Relaxed structures: TiVCN

One point defect at a time was put into TiVCN: C vacancy; H interstitial. The perfect cell has 28 atoms. Its lattice was held, and the atoms relaxed.

TiVCN (R3m), relaxed in PBE (Quantum ESPRESSO):
{"group": "R3m", "cell": {"a": 2.972, "c": 14.637}, "sites": [["C", "3a", 0, 0, 0.2475], ["N", "3a", 0, 0, 0.7514], ["Ti", "3a", 0, 0, 0.9984], ["V", "3a", 0, 0, 0.5026]]}

A neutral C vacancy in TiVCN (R3m), 28-atom cell, relaxed in PBE (Quantum ESPRESSO):
{"group": "R3", "cell": {"a": 7.863, "c": 14.637}, "sites": [["C", "9b", 0.0502, 0.8088, 0.5623], ["C", "9b", 0.1428, 0.4245, 0.8949], ["N", "3a", 0, 0, 0.3915], ["N", "9b", 0.0473, 0.8113, 0.0566], ["N", "9b", 0.1432, 0.4286, 0.3923], ["Ti", "3a", 0, 0, 0.1442], ["Ti", "9b", 0.0458, 0.7973, 0.8045], ["Ti", "9b", 0.1415, 0.4292, 0.1461], ["V", "3a", 0, 0, 0.6404], ["V", "9b", 0.0459, 0.8106, 0.3058], ["V", "9b", 0.1265, 0.4107, 0.6471]]}

A neutral H interstitial in TiVCN (R3m), 28-atom cell, relaxed in PBE (Quantum ESPRESSO):
{"group": "R3", "cell": {"a": 7.863, "c": 14.637}, "sites": [["C", "3a", 0, 0, 0.4656], ["C", "9b", 0.0477, 0.81, 0.1299], ["C", "9b", 0.1425, 0.4293, 0.4631], ["H", "3a", 0, 0, 0.5431], ["N", "3a", 0, 0, 0.9598], ["N", "9b", 0.0488, 0.8091, 0.6268], ["N", "9b", 0.146, 0.4293, 0.9613], ["Ti", "3a", 0, 0, 0.7134], ["Ti", "9b", 0.046, 0.807, 0.3791], ["Ti", "9b", 0.1466, 0.4291, 0.713], ["V", "3a", 0, 0, 0.2086], ["V", "9b", 0.0464, 0.8098, 0.8761], ["V", "9b", 0.1218, 0.4012, 0.2093]]}
